Relaxed structures: WB2

Superlattices of WB2 and MoB2 were built with (0001) interfaces. Each has n planes of W and then n of Mo, and n was varied. Each stands free: its atoms and lattice relaxed, so the two kinds of layer share one in-plane lattice. The two pure crystals are given unstrained, in the same structure.

MoWB4 (P-6m2), 2 + 2 superlattice, relaxed in PBEsol (ABINIT):
{"group": "P-6m2", "cell": {"a": 3.005, "c": 13.91}, "sites": [["B", "1b", 0, 0, 0.5], ["B", "1c", "1/3", "2/3", 0], ["B", "1e", "2/3", "1/3", 0], ["B", "1f", "2/3", "1/3", 0.5], ["B", "2g", 0, 0, 0.2728], ["B", "2h", "1/3", "2/3", 0.2263], ["Mo", "2g", 0, 0, 0.1133], ["W", "2h", "1/3", "2/3", 0.3852]]}

MoWB4 (P-3m1), 4 + 4 superlattice, relaxed in PBEsol (ABINIT):
{"group": "P-3m1", "cell": {"a": 3.003, "c": 27.843}, "sites": [["B", "2c", 0, 0, 0.1246], ["B", "2c", 0, 0, 0.3746], ["B", "2d", "1/3", "2/3", 0.0115], ["B", "2d", "1/3", "2/3", 0.1247], ["B", "2d", "1/3", "2/3", 0.2378], ["B", "2d", "1/3", "2/3", 0.5117], ["B", "2d", "1/3", "2/3", 0.6253], ["B", "2d", "1/3", "2/3", 0.739], ["Mo", "2d", "1/3", "2/3", 0.8187], ["Mo", "2d", "1/3", "2/3", 0.9319], ["W", "2d", "1/3", "2/3", 0.3173], ["W", "2d", "1/3", "2/3", 0.4321]]}
